Relaxed structures: MgCdF4

Biaxial strain was applied to MgCdF4 in the (010) plane. Positive strain is tensile. Indices refer to the conventional cell of the ordered crystal (Cmmm). On the tetragonal axes of the simpler crystal in which Mg and Cd aren't told apart, (010) is of the type {110}. The atoms and the rest of the lattice relaxed, so that the only stress is the imposed one.

MgCdF4 (Cmmm), -3% biaxial strain in the (010) plane, relaxed in PBEsol (GPAW):
{"group": "Cmmm", "cell": {"a": 6.747, "b": 7.054, "c": 3.144}, "sites": [["Cd", "2a", 0, 0, 0], ["F", "4h", 0.2175, 0, 0.5], ["F", "4i", 0, 0.3184, 0], ["Mg", "2c", 0, 0.5, 0.5]]}

MgCdF4 (Cmmm), -1.5% biaxial strain in the (010) plane, relaxed in PBEsol (GPAW):
{"group": "Cmmm", "cell": {"a": 6.851, "b": 7.007, "c": 3.193}, "sites": [["Cd", "2a", 0, 0, 0], ["F", "4h", 0.2168, 0, 0.5], ["F", "4i", 0, 0.319, 0], ["Mg", "2c", 0, 0.5, 0.5]]}

MgCdF4 (Cmmm), +1.5% biaxial strain in the (010) plane, relaxed in PBEsol (GPAW):
{"group": "Cmmm", "cell": {"a": 6.919, "b": 7.06, "c": 3.29}, "sites": [["Cd", "2a", 0, 0, 0], ["F", "4g", 0.18, 0.5, 0], ["F", "4j", 0, 0.2154, 0.5], ["Mg", "2c", 0, 0.5, 0.5]]}

MgCdF4 (Cmmm), +3% biaxial strain in the (010) plane, relaxed in PBEsol (GPAW):
{"group": "Cmmm", "cell": {"a": 6.878, "b": 7.164, "c": 3.338}, "sites": [["Cd", "2a", 0, 0, 0], ["F", "4g", 0.1797, 0.5, 0], ["F", "4j", 0, 0.2147, 0.5], ["Mg", "2c", 0, 0.5, 0.5]]}

MgCdF4 (Cmmm), +3% biaxial strain in the (010) plane, other dimensions held, relaxed in PBEsol (GPAW):
{"group": "Cmmm", "cell": {"a": 6.962, "b": 7.164, "c": 3.338}, "sites": [["Cd", "2a", 0, 0, 0], ["F", "4g", 0.1797, 0.5, 0], ["F", "4j", 0, 0.214, 0.5], ["Mg", "2c", 0, 0.5, 0.5]]}
